Hexagonal SrHfSi3O9 from first principles

This crystal was derived from BaHfSi3O9 (P-6c2) by replacing Ba by Sr.

We optimised the atoms and lattice with plane-wave r2SCAN in VASP, keeping the symmetry. We then ran the hybrid HSE06@PBE (GPAW) on the result. For comparison we relaxed it with PBEsol (Quantum ESPRESSO) and the machine-learned potential MACE-MPA-0.

Computing times, on virtual CPUs of a shared AMD EPYC server
Method | k-points | One run
r2SCAN (VASP) | 4×4×2 | not given
PBEsol (Quantum ESPRESSO) | 4×4×2 | 2.6 min on 8 CPUs
SCAN (VASP) | 4×4×2 | not given
HSE06@PBE (GPAW) | 2×2×1 | not given
MACE-MPA-0 | n/a | under 1 s on 1 CPU
One run is the wall time to compute the 28-atom cell from scratch, at fixed geometry with those k-points, plus any analysis of its bands, orbitals and charges, which differs between methods.

Property | Method and value
Band gap (eV) | r2SCAN gives 5.40, HSE06@PBE gives 6.59, PBEsol gives 4.81
Formation energy (eV/atom) | r2SCAN gives −3.349, PBEsol gives −3.141, MACE-MPA-0 gives −3.229
Volume per atom (Å³) | r2SCAN gives 13.58, PBEsol gives 13.57, MACE-MPA-0 gives 14.01
Bulk modulus (GPa) | MACE-MPA-0 gives 103
Harmonic-mean electron mass (m_e) | r2SCAN gives 0.520, PBEsol gives 0.491
Harmonic-mean hole mass (m_e) | r2SCAN gives 2.83, PBEsol gives 2.83

In r2SCAN the gap is indirect; the valence edge is mainly O p.

At 0 K, MACE-MPA-0 finds no imaginary vibration at the zone centre.

data_SrHfSi3O9
_symmetry_space_group_name_H-M 'P-6c2'
_symmetry_Int_Tables_number 188
_cell_length_a 6.617
_cell_length_b 6.617
_cell_length_c 10.03
_cell_angle_alpha 90
_cell_angle_beta 90
_cell_angle_gamma 120
loop_
_atom_site_label
_atom_site_fract_x
_atom_site_fract_y
_atom_site_fract_z
O1 0.0852 0.4617 0.25
O2 0.2711 0.2446 0.1154
Si1 0.2842 0.3844 0.25
Sr1 0.6667 0.3333 0
Hf1 0 0 0

Sr has 6 O at 2.65 Å; Hf has 6 O at 2.07 Å; Si has 4 O at 1.61 to 1.63 Å.